Relaxed structures: Ba2CuZnSn2

In Ba2CuZnSn2, every Sn atom was replaced by Al, Ga or Ge. Each began in the structure of Ba2CuZnSn2, and the atoms and the lattice relaxed within its symmetry.

Ba2CuZnSn2 (P-6m2), relaxed in PBEsol (our DFT code):
{"group": "P-6m2", "cell": {"a": 4.55, "c": 9.962}, "sites": [["Ba", "2i", "2/3", "1/3", 0.2427], ["Cu", "1a", 0, 0, 0], ["Sn", "1b", 0, 0, 0.5], ["Sn", "1c", "1/3", "2/3", 0], ["Zn", "1d", "1/3", "2/3", 0.5]]}

Ba2CuZnSn2 (P-6m2), relaxed in optB88-vdW (CP2K):
{"group": "P-6m2", "cell": {"a": 4.696, "c": 10.088}, "sites": [["Ba", "2i", "2/3", "1/3", 0.2426], ["Cu", "1a", 0, 0, 0], ["Sn", "1b", 0, 0, 0.5], ["Sn", "1c", "1/3", "2/3", 0], ["Zn", "1d", "1/3", "2/3", 0.5]]}

Ba2CuZnAl2 (P-6m2), relaxed in PBEsol (our DFT code):
{"group": "P-6m2", "cell": {"a": 4.346, "c": 10.11}, "sites": [["Al", "1b", 0, 0, 0.5], ["Al", "1c", "1/3", "2/3", 0], ["Ba", "2i", "2/3", "1/3", 0.2432], ["Cu", "1a", 0, 0, 0], ["Zn", "1d", "1/3", "2/3", 0.5]]}

Ba2CuZnAl2 (P-6m2), relaxed in optB88-vdW (CP2K):
{"group": "P-6m2", "cell": {"a": 4.446, "c": 10.279}, "sites": [["Al", "1b", 0, 0, 0.5], ["Al", "1c", "1/3", "2/3", 0], ["Ba", "2i", "2/3", "1/3", 0.2434], ["Cu", "1a", 0, 0, 0], ["Zn", "1d", "1/3", "2/3", 0.5]]}

Ba2CuZnGa2 (P-6m2), relaxed in PBEsol (our DFT code):
{"group": "P-6m2", "cell": {"a": 4.338, "c": 9.729}, "sites": [["Ba", "2i", "2/3", "1/3", 0.2436], ["Cu", "1a", 0, 0, 0], ["Ga", "1b", 0, 0, 0.5], ["Ga", "1c", "1/3", "2/3", 0], ["Zn", "1d", "1/3", "2/3", 0.5]]}

Ba2CuZnGa2 (P-6m2), relaxed in optB88-vdW (CP2K):
{"group": "P-6m2", "cell": {"a": 4.489, "c": 9.792}, "sites": [["Ba", "2i", "2/3", "1/3", 0.2442], ["Cu", "1a", 0, 0, 0], ["Ga", "1b", 0, 0, 0.5], ["Ga", "1c", "1/3", "2/3", 0], ["Zn", "1d", "1/3", "2/3", 0.5]]}

Ba2CuZnGe2 (P-6m2), relaxed in PBEsol (our DFT code):
{"group": "P-6m2", "cell": {"a": 4.289, "c": 9.736}, "sites": [["Ba", "2i", "2/3", "1/3", 0.2416], ["Cu", "1a", 0, 0, 0], ["Ge", "1b", 0, 0, 0.5], ["Ge", "1c", "1/3", "2/3", 0], ["Zn", "1d", "1/3", "2/3", 0.5]]}

Ba2CuZnGe2 (P-6m2), relaxed in optB88-vdW (CP2K):
{"group": "P-6m2", "cell": {"a": 4.431, "c": 9.898}, "sites": [["Ba", "2i", "2/3", "1/3", 0.2417], ["Cu", "1a", 0, 0, 0], ["Ge", "1b", 0, 0, 0.5], ["Ge", "1c", "1/3", "2/3", 0], ["Zn", "1d", "1/3", "2/3", 0.5]]}

Ba2CuZnGe2 (P-6m2), held on the lattice of Ba2CuZnSn2, relaxed in r2SCAN (our DFT code):
{"group": "P-6m2", "cell": {"a": 4.596, "c": 10.181}, "sites": [["Ba", "2i", "2/3", "1/3", 0.2391], ["Cu", "1a", 0, 0, 0], ["Ge", "1b", 0, 0, 0.5], ["Ge", "1c", "1/3", "2/3", 0], ["Zn", "1d", "1/3", "2/3", 0.5]]}

Ba2CuZnGe2 (P-6m2), held on the lattice of Ba2CuZnSn2, relaxed in PBEsol (our DFT code):
{"group": "P-6m2", "cell": {"a": 4.55, "c": 9.962}, "sites": [["Ba", "2i", "2/3", "1/3", 0.2379], ["Cu", "1a", 0, 0, 0], ["Ge", "1b", 0, 0, 0.5], ["Ge", "1c", "1/3", "2/3", 0], ["Zn", "1d", "1/3", "2/3", 0.5]]}

Ba2CuZnGe2 (P-6m2), held on the lattice of Ba2CuZnSn2, relaxed in optB88-vdW (CP2K):
{"group": "P-6m2", "cell": {"a": 4.695, "c": 10.088}, "sites": [["Ba", "2i", "2/3", "1/3", 0.2381], ["Cu", "1a", 0, 0, 0], ["Ge", "1b", 0, 0, 0.5], ["Ge", "1c", "1/3", "2/3", 0], ["Zn", "1d", "1/3", "2/3", 0.5]]}
